Tetragonal MoRuCu from first principles

This crystal was built from TaRuCu (I4mm) by replacing Ta by Mo.

Structure relaxed by r2SCAN in our DFT code. Relaxed separately: PBEsol (our DFT code).

Computing times, on virtual CPUs of a shared AMD EPYC server
Method | k-points | One run
r2SCAN (our DFT code) | 13×13×13 | 41 s on 1 CPU
PBEsol (our DFT code) | 13×13×13 | 33 s on 1 CPU
r2SCAN-L (VASP) | 13×13×13 | not given
r2SCAN+SOC (our DFT code) | 13×13×13 | 87 s on 1 CPU
HSE06 (our DFT code) | 11×11×11 | 40 s on 6 CPUs
RPA@r2SCAN (VASP) | n/a | not given
One run is the wall time to compute the 3-atom cell from scratch, at fixed geometry with those k-points, plus any analysis of its bands, orbitals and charges, which differs between methods. The RPA's time for a cell covers about twenty starts of its program, on the primitive cell and several k-meshes, which count as one run.

The plasma energy is the unscreened one, from the bands' slopes on the Fermi surface, which was sampled on a fine grid of its own, and not on the k-mesh. It is not the plasmon's energy, which is shifted by transitions between bands. Among metals that have been measured, Drude fits to optical data mostly come within 10% of such values for simple and noble metals. They are up to about 40% lower for transition metals and their compounds, and lower still for strongly correlated ones. The mean over directions is a root mean square. The product ρλ of resistivity and mean free path follows from the Fermi surface alone, which was sampled on a fine grid of its own, and not on the k-mesh. It assumes one mean free path λ for all electrons, and gives neither ρ nor λ by itself. The smaller it is, the less resistivity a thin film's or wire's surfaces add. As a guide to real films it is rough: among metals that have been measured, fits to resistivity against thickness match it for some, and are larger for most, at times tenfold. The mean over directions is a harmonic one.

data_MoRuCu
_symmetry_space_group_name_H-M 'I4mm'
_symmetry_Int_Tables_number 107
_cell_length_a 3.134
_cell_length_b 3.134
_cell_length_c 8.342
_cell_angle_alpha 90
_cell_angle_beta 90
_cell_angle_gamma 90
loop_
_atom_site_label
_atom_site_fract_x
_atom_site_fract_y
_atom_site_fract_z
Cu1 0 0 0.3293
Ru1 0 0 0.6627
Mo1 0 0 0.9985

Method | Formation energy (eV/atom) | Volume per atom (Å³) | Drude plasma energy (mean over directions), in eV | Resistivity times mean free path, ρλ (mean over directions), in 10⁻¹⁶ Ω m²
r2SCAN | 0.157 | 13.66 | 3.83 | 10.9
PBEsol | 0.161 | 13.45 | 3.78 | 10.8

It has no band gap in r2SCAN, and the states at the Fermi level are mainly Mo d and Ru d. It has none in HSE06 either.

At 0 K, PBEsol finds it unstable against strain. In r2SCAN it is unstable against its elements. The RPA's numerical error is about 5 meV per atom in a crystal with a clear gap and 15 in one without, or at times three times that, so it doesn't resolve smaller differences. In RPA@r2SCAN (VASP), at the r2SCAN geometry, this crystal's formation energy from the elements is 0.171 eV/atom.